Relaxed structures: Na2CuF4

Films of Na2CuF4 with (010) faces were cut to different thicknesses. Each has the bulk's composition, and bare surfaces. The in-plane lattice was held at the bulk's, and all atoms relaxed.

The (010) surface of Na2CuF4 (P21/c), 4.6 Å film, spin-polarized, relaxed in PBEsol (VASP):
7
Lattice="5.6308 0.0002 0 -0.1616 3.2977 0 0 0 16.5386" pbc="T T F"
Na 2.497 0.994 6.926
F 0.887 2.582 6.876
F 3.853 2.701 7.451
Cu 0 0 8.269
F 1.617 0.597 9.088
Na 2.972 2.304 9.613
F 4.582 0.716 9.663

The (010) surface of Na2CuF4 (P21/c), 9.2 Å film, spin-polarized, relaxed in PBEsol (VASP):
14
Lattice="5.6308 0.0002 0 -0.1616 3.2977 0 0 0 21.1467" pbc="T T F"
F 0.744 3.267 6.537
Na 2.202 1.69 6.797
F 4.148 1.994 7.736
Cu 5.626 0.005 8.202
F 1.237 1.357 8.808
Na 3.201 1.6 10.012
F 4.72 3.279 9.962
Na 0.385 1.6 11.135
F 1.905 3.279 11.184
F 4.052 1.357 12.339
Cu 2.811 0.005 12.944
F 1.332 1.994 13.41
Na 5.017 1.69 14.35
F 3.559 3.267 14.609

The (010) surface of Na2CuF4 (P21/c), 13.8 Å film, spin-polarized, relaxed in PBEsol (VASP):
21
Lattice="5.6308 0.0002 0 -0.1616 3.2977 0 0 0 25.7549" pbc="T T F"
F 0.739 3.253 6.527
Na 2.199 1.676 6.78
F 4.139 1.995 7.734
Cu -0.16 3.289 8.2
F 1.235 1.351 8.789
Na 3.214 1.59 9.968
F 4.737 3.269 9.967
F 1.944 3.25 11.117
Na 0.388 1.579 11.163
F 4.071 1.384 12.397
Cu 2.815 0 12.877
F 1.398 1.914 13.358
F 3.526 0.048 14.638
Na 5.081 1.719 14.592
F 0.732 0.029 15.788
Na 2.255 1.708 15.787
F 4.234 1.947 16.965
Cu 5.629 0.009 17.555
F 1.33 1.303 18.021
Na 3.27 1.622 18.974
F 4.73 0.045 19.228
